Crystal record: Ba4TlCdSn2 (R-3m)

This crystal was derived from Ba4HgCdSn2 (R-3m; itself made from Ba2HgPb by substitution) by replacing Hg by Tl.

How was it computed?
We optimised the atoms and lattice with plane-wave PBE in our DFT code, keeping the symmetry. For comparison we relaxed it with the machine-learned potential SevenNet-0 and r2SCAN (our DFT code).

Computing times, on virtual CPUs of a shared Intel Xeon (Granite Rapids) server
Method | k-points | One run
PBE (our DFT code) | 8×8×8 | 2.3 min on 1 CPU
r2SCAN (our DFT code) | 8×8×8 | 3.3 min on 1 CPU
SevenNet-0 | n/a | under 1 s on 1 CPU
One run is the wall time to compute the 8-atom cell from scratch, at fixed geometry with those k-points, plus any analysis of its bands, orbitals and charges, which differs between methods.

A machine-learned potential finds that this structure, once disturbed, distorts and gains at least 15 meV per atom. The density of states is a broadened average over interpolated bands, and can be 20% or more from the value at the Fermi level itself.

Where are the atoms?
Trigonal, R-3m (No. 166, hexagonal axes), with a = 6.022 Å, c = 29.536 Å
Cd 3a (0, 0, 0)
Sn 6c (0, 0, 0.2496)
Ba 6c (0, 0, 0.3740), 6c (0, 0, 0.1237)
Tl 3b (0, 0, 1/2)

What does the calculation predict?
Property | PBE | SevenNet-0 | r2SCAN
Formation energy (eV/atom) | −0.522 | −0.575 | −0.606
Volume per atom (Å³) | 38.65 | 39.01 | 38.20
Bulk modulus (GPa) | n/a | 20 | n/a
Density of states at E_F (states/eV per atom) | 0.73 | n/a | 0.69
Highest phonon at Γ (cm⁻¹) | 89 | 59 | n/a

It has no band gap in PBE, and the states at the Fermi level are mainly Ba d and Tl p. Local-orbital LDA in the program SIESTA disagrees on the volume per atom, giving 34.91 Å³.

What is known of its stability?
At 0 K, PBE finds no imaginary vibration at the zone centre, though SevenNet-0 finds a vibration that is very soft or unstable.